Trigonal CoAg3Sn4 from first principles

This crystal was derived from CoCu3Sn4 (P-3m1; itself made from SnCu by substitution) by replacing Cu by Ag.

We optimised the atoms and lattice with plane-wave r2SCAN in our DFT code, keeping the symmetry. For comparison we relaxed it with PBEsol (our DFT code) and the machine-learned potential MACE-MPA-0.

Computing times, on virtual CPUs of a shared AMD EPYC server
Method | k-points | One run
r2SCAN (our DFT code) | 10×10×4 | 82 s on 1 CPU
PBEsol (our DFT code) | 10×10×4 | 44 s on 1 CPU
MVS (VASP) | 10×10×4 | not given
r2SCAN+rVV10 (our DFT code) | 10×10×4 | 48 s on 1 CPU
MACE-MPA-0 | n/a | under 1 s on 1 CPU
One run is the wall time to compute the 8-atom cell from scratch, at fixed geometry with those k-points, plus any analysis of its bands, orbitals and charges, which differs between methods.

r2SCAN: This metal's shear constants change too much with the k-mesh or smearing to give. The properties listed below are for a state with no moment on Co. The density of states is a broadened average over interpolated bands, and can be 20% or more from the value at the Fermi level itself.

Trigonal, P-3m1 (No. 164), with a = 4.179 Å, c = 11.227 Å
Co 1b (0, 0, 1/2)
Ag 2c (0, 0, 0.2625), 1a (0, 0, 0)
Sn 2d (2/3, 1/3, 0.1283), 2d (1/3, 2/3, 0.4082)

Formation energy (eV/atom): r2SCAN gives 0.120, PBEsol gives −0.014, MACE-MPA-0 gives 0.037
Volume per atom (Å³): r2SCAN gives 21.23, PBEsol gives 20.66, MACE-MPA-0 gives 21.96
Bulk modulus (GPa): r2SCAN gives 81, PBEsol gives 88, MACE-MPA-0 gives 62
Density of states at E_F (states/eV per atom): r2SCAN gives 0.40, PBEsol gives 0.42
Highest phonon at Γ (cm⁻¹): PBEsol gives 225, MACE-MPA-0 gives 177

It has no band gap in r2SCAN, and the states at the Fermi level are mainly Sn p and Co d.

At 0 K, PBEsol finds no imaginary vibration at the zone centre. In r2SCAN it is unstable against its elements.